Crystal record: Ta2WTiC4 (Amm2)

Ta2WTiC4 was built from Ta2WMoC4 (Amm2; itself made from WC by substitution) by replacing Mo by Ti.

How was it computed?
r2SCAN: meta-GGA DFT, gave the structure
PBEsol: plane-wave DFT, relaxed for itself

Computing times, on virtual CPUs of a shared AMD EPYC server
Method | k-points | One run
r2SCAN | 12×7×7 | 1.7 min on 1 CPU
PBEsol | 12×7×7 | 59 s on 1 CPU
One run is the wall time to compute the 8-atom cell from scratch, at fixed geometry with those k-points, plus any analysis of its bands, orbitals and charges, which differs between methods.

The formation energy's elemental references include diamond-cubic C. The resistivity is only the part that phonons cause in a perfect, ordered crystal, by the Boltzmann equation with harmonic phonons and no thermal expansion. In tests, half of 74 compounds measured 1.1 to 2 times r2SCAN's value, or 1.2 to 2.1 times PBEsol's, in part from their defects. A quarter measured more, carbides often several times as much, and a few about a third less than was computed. Spin-orbit coupling is left out, and can matter with Ta or W: in tests with Ta, W, Re, Ir and Pt, leaving it out put the resistivity 4 to 36% low. With a mean free path under about 3 nm a real metal's resistivity begins to saturate. That is left out, and may be why PBEsol puts titanium's and vanadium's about 25% high. Vanadium's is 60% high in r2SCAN, which makes its coupling too strong. The mean over directions is the inverse of the mean conductivity, and is near a polycrystal's value.

Where are the atoms?
The crystal is orthorhombic, Amm2 (No. 38), with a = 2.997 Å, b = 5.656 Å, c = 10.488 Å. Its sites are C 4e (1/2, 0.253, 0.4213), 4d (0, 0.253, 0.1635); Ti 2b (1/2, 0, 0.2337); Ta 2b (1/2, 0, 0.7598), 2a (0, 0, 0.5036); W 2a (0, 0, 0.0001).

What does the calculation predict?
Formation energy (eV/atom): r2SCAN gives −0.270, PBEsol gives −0.227
Volume per atom (Å³): r2SCAN gives 11.11, PBEsol gives 10.90
Resistivity from phonons at 300 K (mean over directions), in μΩ cm: r2SCAN gives 122.2, PBEsol gives 91.5
Bulk modulus (GPa): PBEsol gives 293

It has no band gap in r2SCAN, and the states at the Fermi level are mainly Ta d, Ti d and C p.

What is known of its stability?
At 0 K, r2SCAN finds no imaginary vibration in a supercell of 128 atoms.